Crystal record: InSc5Al2N8 (I-4m2)

This crystal was derived from InGa5Al2N8 (I-4m2; itself made from Ga3AlN4 by substitution) by replacing Ga by Sc.

We optimised the atoms and lattice with plane-wave PBEsol in VASP, keeping the symmetry. We then ran r2SCAN (VASP) on the result. For comparison we relaxed it with the machine-learned potential PET-OMat-S.

Computing times, on virtual CPUs of a shared server
Method | k-points | One run
PBEsol (VASP) | 7×7×7 | 4.9 min on 2 CPUs
r2SCAN (VASP) | 7×7×7 | 4.5 min on 6 CPUs
PET-OMat-S | n/a | under 1 s on 1 CPU
One run is the wall time to compute the 16-atom cell from scratch, at fixed geometry with those k-points, plus any analysis of its bands, orbitals and charges, which differs between methods.

Property | Method and value
Band gap (eV) | PBEsol gives 2.33, r2SCAN gives 2.87
Formation energy (eV/atom) | PBEsol gives −1.392, PET-OMat-S gives −1.336
Volume per atom (Å³) | PBEsol gives 13.37, PET-OMat-S gives 13.74
Bulk modulus (GPa) | PET-OMat-S gives 145
Harmonic-mean electron mass (m_e) | PBEsol gives 0.353, r2SCAN gives 0.365
Harmonic-mean hole mass (m_e) | PBEsol gives 2.25, r2SCAN gives 2.27

In PBEsol the gap is direct; the valence edge is mainly N p.

At 0 K, PET-OMat-S finds no imaginary vibration at the zone centre.

The crystal is tetragonal (I-4m2). Its primitive cell in POSCAR format:
InSc5Al2N8
1.0
-3.3619 3.3619 4.7308
3.3619 -3.3619 4.7308
3.3619 3.3619 -4.7308
N Al Sc In
8 2 5 1
Direct
0.6279 0.8568 0.2288
0.6311 0.8681 0.763
0.6279 0.3991 0.7712
0.1051 0.8681 0.237
0.1319 0.3689 0.237
0.1432 0.3721 0.7712
0.1319 0.8949 0.763
0.6009 0.3721 0.2288
0.751 0.751 0
0.249 0.249 0
0.2488 0.7512 0
0.25 0.75 0.5
0.2488 0.2488 0.4977
0.7512 0.2488 0
0.7512 0.7512 0.5023
0.75 0.25 0.5